Trigonal Ag3Ru4 from first principles

This crystal was built from Ag3Al4 (R-3m) by replacing Al by Ru.

How was it computed?
We optimised the atoms and lattice with plane-wave PBEsol in VASP, keeping the symmetry. For comparison we relaxed it with the machine-learned potential PET-OMAD-S.

Computing times, on virtual CPUs of a shared Intel Xeon server
Method | k-points | One run
PBEsol (VASP) | 13×13×13 | 2.5 min on 4 CPUs
r2SCAN (VASP) | 13×13×13 | 3.1 min on 6 CPUs
r2SCAN-L (VASP) | 13×13×13 | 2 min on 6 CPUs
PET-OMAD-S | n/a | under 1 s on 1 CPU
One run is the wall time to compute the 7-atom cell from scratch, at fixed geometry with those k-points, plus any analysis of its bands, orbitals and charges, which differs between methods.

The density of states is a broadened average over interpolated bands, and can be 20% or more from the value at the Fermi level itself.

Where are the atoms?
The crystal is trigonal, R-3m (No. 166, hexagonal axes), with a = 2.726 Å, c = 48.200 Å. Its sites are Ru 6c (0, 0, 0.2832), 6c (0, 0, 0.4246); Ag 3a (0, 0, 0), 6c (0, 0, 0.1413).

What does the calculation predict?
Formation energy (eV/atom): PBEsol gives 0.262, PET-OMAD-S gives 0.268
Volume per atom (Å³): PBEsol gives 14.77, PET-OMAD-S gives 14.76
Bulk modulus (GPa): PET-OMAD-S gives 185
Density of states at E_F (states/eV per atom): PBEsol gives 0.96

It has no band gap in PBEsol, and the states at the Fermi level are mainly Ru d.

What is known of its stability?
At 0 K, PET-OMAD-S finds no imaginary vibration at the zone centre. In PBEsol it is unstable against its elements.